Relaxed structures: SnPtSe4

Biaxial strain was applied to a sheet of SnPtSe4 in its plane. Positive strain is tensile. Only the atoms relaxed in the strained cells.

A sheet of SnPtSe4, +0.75% biaxial strain in its plane, relaxed in PBEsol (GPAW):
6
Lattice="6.5345 0 0 0 3.7819 0 0 0 16.0137" pbc="T T F"
Se 5.292 1.891 6.519
Se 2.324 0 6.642
Sn 0 0 8.007
Pt 3.267 1.891 8.007
Se 4.21 0 9.371
Se 1.243 1.891 9.495

A sheet of SnPtSe4, +1.5% biaxial strain in its plane, relaxed in PBEsol (GPAW):
6
Lattice="6.5832 0 0 0 3.8101 0 0 0 16.0137" pbc="T T F"
Se 5.328 1.905 6.532
Se 2.345 0 6.654
Sn 0 0 8.007
Pt 3.292 1.905 8.007
Se 4.238 0 9.36
Se 1.255 1.905 9.482

A sheet of SnPtSe4, +2.25% biaxial strain in its plane, relaxed in PBEsol (GPAW):
6
Lattice="6.6318 0 0 0 3.8382 0 0 0 16.0137" pbc="T T F"
Se 5.365 1.919 6.544
Se 2.366 0 6.666
Sn 0 0 8.007
Pt 3.316 1.919 8.007
Se 4.266 0 9.348
Se 1.267 1.919 9.47
